Relaxed structures: Hf2NiCu3Ga2

One point defect at a time was put into Hf2NiCu3Ga2: Ga vacancy (next to 6 Cu); Cu-on-Ga antisite (next to 6 Cu). The perfect cell has 32 atoms. Its lattice was held, and the atoms relaxed.

A neutral Ga vacancy (next to 6 Cu) in Hf2NiCu3Ga2 (P3m1), 32-atom cell, relaxed in r2SCAN:
{"group": "P3m1", "cell": {"a": 8.264, "c": 7.933}, "sites": [["Cu", "1a", 0, 0, 0.651], ["Cu", "1c", "2/3", "1/3", 0.1658], ["Cu", "1c", "2/3", "1/3", 0.8425], ["Cu", "3d", 0.0091, 0.5045, 0.6622], ["Cu", "3d", 0.1674, 0.3348, 0.1556], ["Cu", "3d", 0.1731, 0.3463, 0.8322], ["Ga", "1b", "1/3", "2/3", 0.2571], ["Ga", "3d", 0.3327, 0.1664, 0.7558], ["Ga", "3d", 0.3337, 0.1668, 0.2579], ["Hf", "1a", 0, 0, 0.9918], ["Hf", "1c", "2/3", "1/3", 0.4998], ["Hf", "3d", 0.1668, 0.3336, 0.4913], ["Hf", "3d", 0.5008, 0.0016, 0.0005], ["Ni", "1a", 0, 0, 0.3215], ["Ni", "3d", 0.5003, 0.0005, 0.3352]]}

A neutral Ga vacancy (next to 6 Cu) in Hf2NiCu3Ga2 (P3m1), 32-atom cell, relaxed in PBEsol:
{"group": "P3m1", "cell": {"a": 8.237, "c": 7.88}, "sites": [["Cu", "1a", 0, 0, 0.1567], ["Cu", "1a", 0, 0, 0.8344], ["Cu", "1c", "2/3", "1/3", 0.3496], ["Cu", "3d", 0.0007, 0.5003, 0.8446], ["Cu", "3d", 0.0134, 0.5067, 0.1675], ["Cu", "3d", 0.1717, 0.3435, 0.3379], ["Ga", "1b", "1/3", "2/3", 0.7431], ["Ga", "3d", 0.333, 0.1665, 0.7416], ["Ga", "3d", 0.3338, 0.1669, 0.2455], ["Hf", "1a", 0, 0, 0.4996], ["Hf", "1c", "2/3", "1/3", 0.0086], ["Hf", "3d", 0.0004, 0.5002, 0.5084], ["Hf", "3d", 0.1661, 0.3322, 0.9992], ["Ni", "1c", "2/3", "1/3", 0.6783], ["Ni", "3d", 0.1664, 0.3327, 0.6646]]}

A neutral Ga vacancy (next to 6 Cu) in Hf2NiCu3Ga2 (P3m1), 32-atom cell, relaxed in r2SCAN+rVV10:
{"group": "P3m1", "cell": {"a": 8.235, "c": 7.905}, "sites": [["Cu", "1a", 0, 0, 0.3489], ["Cu", "1c", "2/3", "1/3", 0.1574], ["Cu", "1c", "2/3", "1/3", 0.8341], ["Cu", "3d", 0.0096, 0.5048, 0.3377], ["Cu", "3d", 0.1673, 0.3346, 0.8443], ["Cu", "3d", 0.1734, 0.3467, 0.1678], ["Ga", "1b", "1/3", "2/3", 0.7431], ["Ga", "3d", 0.3327, 0.1664, 0.2446], ["Ga", "3d", 0.3337, 0.1668, 0.7424], ["Hf", "1a", 0, 0, 0.0083], ["Hf", "1c", "2/3", "1/3", 0.4998], ["Hf", "3d", 0.1668, 0.3335, 0.5085], ["Hf", "3d", 0.5008, 0.0015, 0.9994], ["Ni", "1a", 0, 0, 0.6782], ["Ni", "3d", 0.5003, 0.0005, 0.6647]]}

A neutral Cu-on-Ga antisite (next to 6 Cu) in Hf2NiCu3Ga2 (P3m1), 32-atom cell, relaxed in r2SCAN:
{"group": "P3m1", "cell": {"a": 8.264, "c": 7.933}, "sites": [["Cu", "1a", 0, 0, 0.753], ["Cu", "1b", "1/3", "2/3", 0.1599], ["Cu", "1b", "1/3", "2/3", 0.8396], ["Cu", "1c", "2/3", "1/3", 0.6541], ["Cu", "3d", 0.1659, 0.3318, 0.6594], ["Cu", "3d", 0.3312, 0.1656, 0.8357], ["Cu", "3d", 0.3339, 0.167, 0.1594], ["Ga", "1a", 0, 0, 0.254], ["Ga", "3d", 0, 0.5, 0.2594], ["Ga", "3d", 0.5001, 0.0003, 0.7555], ["Hf", "1b", "1/3", "2/3", 0.4948], ["Hf", "1c", "2/3", "1/3", 0.9966], ["Hf", "3d", 0.165, 0.33, 0.9977], ["Hf", "3d", 0.3295, 0.1648, 0.4943], ["Ni", "1c", "2/3", "1/3", 0.3277], ["Ni", "3d", 0.1671, 0.3342, 0.3309]]}

A neutral Cu-on-Ga antisite (next to 6 Cu) in Hf2NiCu3Ga2 (P3m1), 32-atom cell, relaxed in PBEsol:
{"group": "P3m1", "cell": {"a": 8.237, "c": 7.88}, "sites": [["Cu", "1a", 0, 0, 0.1602], ["Cu", "1a", 0, 0, 0.8405], ["Cu", "1b", "1/3", "2/3", 0.249], ["Cu", "1c", "2/3", "1/3", 0.3461], ["Cu", "3d", 0.002, 0.501, 0.1639], ["Cu", "3d", 0.1673, 0.3347, 0.3406], ["Cu", "3d", 0.5004, 0.0008, 0.8408], ["Ga", "1b", "1/3", "2/3", 0.7449], ["Ga", "3d", 0.3334, 0.1667, 0.7401], ["Ga", "3d", 0.3336, 0.1668, 0.246], ["Hf", "1a", 0, 0, 0.5051], ["Hf", "1c", "2/3", "1/3", 0.0032], ["Hf", "3d", 0.0042, 0.5021, 0.5053], ["Hf", "3d", 0.1684, 0.3368, 0.0021], ["Ni", "1c", "2/3", "1/3", 0.6717], ["Ni", "3d", 0.1662, 0.3325, 0.669]]}

A neutral Cu-on-Ga antisite (next to 6 Cu) in Hf2NiCu3Ga2 (P3m1), 32-atom cell, relaxed in r2SCAN+rVV10:
{"group": "P3m1", "cell": {"a": 8.235, "c": 7.905}, "sites": [["Cu", "1a", 0, 0, 0.3457], ["Cu", "1b", "1/3", "2/3", 0.2473], ["Cu", "1c", "2/3", "1/3", 0.1605], ["Cu", "1c", "2/3", "1/3", 0.8401], ["Cu", "3d", 0.0015, 0.5008, 0.3406], ["Cu", "3d", 0.1664, 0.3327, 0.8406], ["Cu", "3d", 0.1677, 0.3354, 0.1643], ["Ga", "1b", "1/3", "2/3", 0.7461], ["Ga", "3d", 0.3331, 0.1665, 0.245], ["Ga", "3d", 0.3334, 0.1667, 0.7409], ["Hf", "1a", 0, 0, 0.0033], ["Hf", "1c", "2/3", "1/3", 0.5051], ["Hf", "3d", 0.0032, 0.5016, 0.0023], ["Hf", "3d", 0.1686, 0.3371, 0.5055], ["Ni", "1a", 0, 0, 0.6719], ["Ni", "3d", 0.5004, 0.0008, 0.669]]}
